Relaxed structures: ScSbSe2Te

One point defect at a time was put into a sheet of ScSbSe2Te: Se vacancy (next to 2 Sb and 1 Sc); Te-on-Sb antisite (site 3 of 3); Te vacancy (next to 3 Sb). The perfect cell has 30 atoms. Its lattice was held, and the atoms relaxed.

A neutral Se vacancy (next to 2 Sb and 1 Sc) in a sheet of ScSbSe2Te, 30-atom cell, relaxed in r2SCAN:
29
Lattice="2.0001 10.661 0 -8.0042 0.0007 0 0 0 20.1569" pbc="T T F"
Se -2.001 8.222 6.577
Se -6.017 1.207 6.721
Se -1.99 1.2 6.7
Se -4.017 4.66 6.806
Se 0.021 4.682 6.804
Sb -4.149 9.421 7.766
Sb 0.136 9.404 7.773
Sc -3.979 2.346 8.075
Sc -0.024 2.365 8.075
Sc -2.004 5.886 8.086
Sc -6 5.581 8.275
Se -4.037 6.95 9.655
Se 0.038 6.95 9.66
Se -5.999 3.439 9.802
Se -2.006 3.493 9.771
Se 0.007 0.261 9.933
Se -4.007 0.263 9.966
Sc -5.988 1.294 11.438
Sc -2.015 1.343 11.388
Sb -6.01 8.336 11.671
Sb -1.999 8.362 11.664
Sb -3.992 4.742 11.905
Sb -0.012 4.73 11.902
Te -0.008 2.311 13.338
Te -4 9.624 13.292
Te -0.003 9.647 13.27
Te -3.994 2.329 13.354
Te -6.009 6.054 13.528
Te -1.998 6.061 13.531

A neutral Se vacancy (next to 2 Sb and 1 Sc) in a sheet of ScSbSe2Te, 30-atom cell, relaxed in PBEsol:
29
Lattice="1.977 10.5056 0 -7.9071 -0.0002 0 0 0 20.1569" pbc="T T F"
Se -1.974 8.068 6.631
Se -1.961 1.189 6.74
Se -5.952 1.194 6.758
Se -3.969 4.608 6.819
Se 0.026 4.631 6.816
Sb 0.148 9.244 7.872
Sb -4.108 9.255 7.863
Sc -3.937 2.317 8.091
Sc -0.019 2.34 8.098
Sc -1.978 5.792 8.109
Sc -5.927 5.54 8.265
Se -3.981 6.863 9.701
Se 0.034 6.859 9.707
Se -5.924 3.429 9.813
Se -1.984 3.475 9.784
Se -3.96 0.214 9.903
Se 0.01 0.217 9.892
Sc -1.999 1.317 11.344
Sc -5.907 1.275 11.392
Sb -1.974 8.233 11.639
Sb -5.936 8.218 11.663
Sb -3.945 4.674 11.856
Sb -0.01 4.657 11.852
Te -0.008 9.55 13.248
Te -0.01 2.225 13.278
Te -3.943 2.25 13.302
Te -3.946 9.525 13.27
Te -5.938 5.961 13.511
Te -1.972 5.972 13.509

A neutral Te-on-Sb antisite (site 3 of 3) in a sheet of ScSbSe2Te, 30-atom cell, spin-polarized, relaxed in r2SCAN:
30
Lattice="2.0001 10.661 0 -8.0042 0.0007 0 0 0 20.1569" pbc="T T F"
Se -1.995 8.196 6.531
Se -6.005 8.167 6.554
Se -6.017 1.166 6.708
Se -1.991 1.165 6.717
Se -4.007 4.632 6.745
Se 0.014 4.613 6.764
Sb -4.003 9.38 7.905
Sb 0.007 9.39 7.909
Sc -4.012 2.349 8.026
Sc 0.007 2.338 8.076
Sc -6 5.796 8.067
Sc -1.997 5.823 8.052
Se -3.958 6.904 9.634
Se -0.03 6.875 9.654
Se -5.994 3.487 9.755
Se -2.003 3.508 9.796
Se -4.001 0.283 9.905
Se -0.003 0.244 9.974
Sc -6.004 1.335 11.379
Sc -2.004 1.34 11.389
Sb -1.988 8.279 11.508
Sb -0.002 4.711 11.769
Sb -4.009 4.769 11.791
Te -6.022 8.385 12.305
Te 0.002 2.308 13.306
Te -4.009 2.371 13.297
Te -1.989 6.054 13.412
Te -3.654 9.737 13.371
Te -0.386 9.778 13.394
Te -6.006 5.929 13.627

A neutral Te-on-Sb antisite (site 3 of 3) in a sheet of ScSbSe2Te, 30-atom cell, spin-polarized, relaxed in PBEsol:
30
Lattice="1.977 10.5056 0 -7.9071 -0.0002 0 0 0 20.1569" pbc="T T F"
Se -5.93 8.016 6.58
Se -1.97 8.041 6.561
Se -5.946 1.174 6.75
Se -1.967 1.171 6.752
Se -3.955 4.58 6.767
Se 0.011 4.556 6.789
Sb -3.952 9.235 7.948
Sb 0.006 9.242 7.952
Sc -3.958 2.329 8.064
Sc 0.002 2.314 8.109
Sc -5.927 5.716 8.092
Sc -1.975 5.739 8.085
Se -3.921 6.817 9.682
Se -0.016 6.796 9.691
Se -5.922 3.465 9.775
Se -1.982 3.475 9.8
Se -3.952 0.231 9.868
Se -0.001 0.177 9.943
Sc -5.931 1.311 11.339
Sc -1.976 1.312 11.345
Sb -1.967 8.163 11.486
Sb 0 4.649 11.757
Sb -3.956 4.696 11.783
Te -5.953 8.279 12.191
Te 0.003 2.23 13.263
Te -3.96 2.267 13.262
Te -3.628 9.637 13.328
Te -1.964 5.983 13.42
Te -0.353 9.67 13.351
Te -5.935 5.852 13.589

A neutral Te vacancy (next to 3 Sb) in a sheet of ScSbSe2Te, 30-atom cell, relaxed in r2SCAN:
29
Lattice="2.0001 10.661 0 -8.0042 0.0007 0 0 0 20.1569" pbc="T T F"
Se -6.01 8.192 6.598
Se -2.012 8.186 6.596
Se -2.013 1.142 6.72
Se -6.012 1.159 6.744
Se -4.012 4.634 6.755
Se -0.017 4.632 6.767
Sb -4.008 9.418 7.946
Sb -0.011 9.414 7.942
Sc -3.985 2.358 8.095
Sc -0.021 2.353 8.086
Sc -6.007 5.787 8.078
Sc -2.025 5.77 8.08
Se -4.028 6.856 9.698
Se 0.011 6.86 9.704
Se -6.031 3.494 9.777
Se -2.032 3.514 9.761
Se -0.018 0.262 9.946
Se -3.999 0.311 9.96
Sc -6.028 1.319 11.437
Sc -1.99 1.397 11.404
Sb -6.033 8.15 11.682
Sb -4.104 4.796 11.847
Sb -2.013 8.346 11.75
Sb 0.318 4.93 11.875
Te -4.016 2.362 13.309
Te 0.033 2.435 13.279
Te -4.073 9.569 13.281
Te 0.043 9.621 13.256
Te -1.96 6.012 13.439

A neutral Te vacancy (next to 3 Sb) in a sheet of ScSbSe2Te, 30-atom cell, relaxed in PBEsol:
29
Lattice="1.977 10.5056 0 -7.9071 -0.0002 0 0 0 20.1569" pbc="T T F"
Se -5.929 8.044 6.616
Se -1.986 8.041 6.608
Se -5.935 1.181 6.786
Se -1.983 1.165 6.755
Se -3.955 4.58 6.777
Se -0.009 4.57 6.787
Sb -3.953 9.275 7.986
Sb -0.008 9.266 7.979
Sc -3.93 2.337 8.126
Sc -0.024 2.328 8.126
Sc -5.932 5.714 8.095
Sc -1.988 5.702 8.094
Se -3.972 6.789 9.722
Se 0.007 6.8 9.71
Se -5.943 3.464 9.791
Se -1.985 3.506 9.807
Se -0.017 0.194 9.919
Se -3.944 0.254 9.92
Sc -5.951 1.282 11.396
Sc -1.964 1.366 11.369
Sb -5.948 8.014 11.659
Sb -1.98 8.222 11.704
Sb -4.107 4.74 11.827
Sb 0.262 4.817 11.837
Te -4.019 9.458 13.249
Te 0.05 9.519 13.225
Te -3.976 2.283 13.264
Te 0.03 2.342 13.252
Te -1.951 5.923 13.428
